Computed properties of ZnPtPd2 (P4/mmm)

ZnPtPd2 was built from MgPtPd2 (P4/mmm) by replacing Mg by Zn.

How was it computed?
Structure relaxed by r2SCAN in our DFT code. Relaxed separately: PBEsol (our DFT code).

Computing times, on virtual CPUs of a shared AMD EPYC server
Method | k-points | One run
r2SCAN (our DFT code) | 9×9×9 | 31 s on 1 CPU
PBEsol (our DFT code) | 9×9×9 | 18 s on 1 CPU
SCAN (GPAW) | 9×9×9 | not given
HSE06 (our DFT code) | 7×7×7 | 47 s on 2 CPUs
HSE03 (our DFT code) | 7×7×7 | 44 s on 2 CPUs
One run is the wall time to compute the 4-atom cell from scratch, at fixed geometry with those k-points, plus any analysis of its bands, orbitals and charges, which differs between methods.

The plasma energy is the unscreened one, from the bands' slopes on the Fermi surface, which was sampled on a fine grid of its own, and not on the k-mesh. It is not the plasmon's energy, which is shifted by transitions between bands. Among metals that have been measured, Drude fits to optical data mostly come within 10% of such values for simple and noble metals. They are up to about 40% lower for transition metals and their compounds, and lower still for strongly correlated ones. The mean over directions is a root mean square. Spin-orbit coupling can matter with Pt: in tests on metals with 5d elements, it lowered the plasma energy by 5% typically and 17% at most. The resistivity is only the part that phonons cause in a perfect, ordered crystal, by the Boltzmann equation with harmonic phonons and no thermal expansion. In tests, half of 74 compounds measured 1.1 to 2 times r2SCAN's value, or 1.2 to 2.1 times PBEsol's, in part from their defects. A quarter measured more, carbides often several times as much, and a few about a third less than was computed. Spin-orbit coupling is left out, and can matter with Pt: in tests with Ta, W, Re, Ir and Pt, leaving it out put the resistivity 4 to 36% low. The mean over directions is the inverse of the mean conductivity, and is near a polycrystal's value.

Where are the atoms?
The crystal is tetragonal (P4/mmm). Its primitive cell in extended XYZ format, in Å:
4
Lattice="3.8723 0 0 0 3.8723 0 0 0 3.8943" pbc="T T T"
Zn 0 0 0
Pd 0 1.936 1.947
Pd 1.936 0 1.947
Pt 1.936 1.936 0

What is known of its stability?
At 0 K, r2SCAN finds no imaginary vibration in a supercell of 108 atoms.

What does the calculation predict?
Property | Method and value
Formation energy (eV/atom) | r2SCAN gives −0.337, PBEsol gives −0.311
Volume per atom (Å³) | r2SCAN gives 14.60, PBEsol gives 14.31
Resistivity from phonons at 300 K (mean over directions), in μΩ cm | r2SCAN gives 13.8, PBEsol gives 12.6
Drude plasma energy (mean over directions), in eV | r2SCAN gives 6.14, PBEsol gives 6.05

It has no band gap in r2SCAN, and the states at the Fermi level are mainly Pd d and Pt d. It has none in HSE06 or HSE03 either.